Computed properties of C5Cl2BrI2N (P21/c)

C5Cl2BrI2N was derived from C5H2BrI2N (P21/c) by replacing H by Cl.

rVV10: plane-wave DFT, gave the structure
HSE06+D3(BJ): hybrid DFT, relaxed for itself
DD-PBE0+SOC: dielectric-dependent hybrid DFT, at the rVV10 geometry

Computing times, on virtual CPUs of a shared Intel Xeon server
Method | k-points | One run
rVV10 | 4×2×2 | 1.8 min on 4 CPUs
r2SCAN+D3(BJ) | 4×2×2 | 74 s on 4 CPUs
DD-PBE0+SOC | 2×1×1 | 2.3 min on 8 CPUs
HSE06+D3(BJ) | 3×2×2 | 2.1 min on 6 CPUs
One run is the wall time to compute the 44-atom cell from scratch, at fixed geometry with those k-points, plus any analysis of its bands, orbitals and charges, which differs between methods. One run of DD-PBE0+SOC leaves out the run for its permittivity. Semilocal runs correct the energies, forces and stresses of HSE06+D3(BJ) for a coarse k-mesh, and a single run's time leaves them out.

An atom moved by 1.4 Å as the cell relaxed, so its bonds may not be those that it was built with. The cell's proportions changed by 63% as it relaxed. The formation energy's elemental references include the Br2 molecule, diamond-cubic C and the I2 molecule. HSE06+D3(BJ): In tests on layered crystals, this functional made a layer's own lattice about 1% too small, and put the layers about 3% too close. DD-PBE0 is a dielectric-dependent global hybrid on PBE, whose share of exact exchange is 1/ε∞. By the cell's electronic permittivity in r2SCAN, 1/ε∞ is 27.0%. The HSE06+D3(BJ) k-mesh is coarse, which can put its gap about 0.05 eV off.

Property | rVV10 | HSE06+D3(BJ) | DD-PBE0+SOC
Band gap (eV) | 2.33 | 3.75 | 4.33
Formation energy (eV/atom) | −0.011 | 0.057 | n/a
Volume per atom (Å³) | 21.62 | 21.90 | n/a
Bulk modulus (GPa) | 14 | 11 | n/a

In rVV10 the gap is nearly direct; the valence edge is mainly I p; the conduction edge is mainly C p and I p. The machine-learned potential SevenNet-l3i5+D3(BJ) has no result, as it relaxes the crystal to another structure.

At 0 K, rVV10 finds no imaginary vibration at the zone centre, though r2SCAN+D3(BJ) in a DFT program finds a vibration that is very soft or unstable.

The crystal is monoclinic, P21/c (No. 14), with a = 7.807 Å, b = 13.434 Å, c = 9.629 Å, β = 109.6°. Its sites are Cl 4e (0.051, 0.0845, 0.375), 4e (0.360, 0.7426, 0.099); C 4e (0.091, 0.5676, 0.306), 4e (0.132, 0.4717, 0.367), 4e (0.255, 0.0338, 0.012), 4e (0.330, 0.9467, 0.091), 4e (0.277, 0.8557, 0.016); N 4e (0.840, 0.1505, 0.121); Br 4e (0.318, 0.1606, 0.103); I 4e (0.011, 0.3430, 0.247), 4e (0.491, 0.4506, 0.188).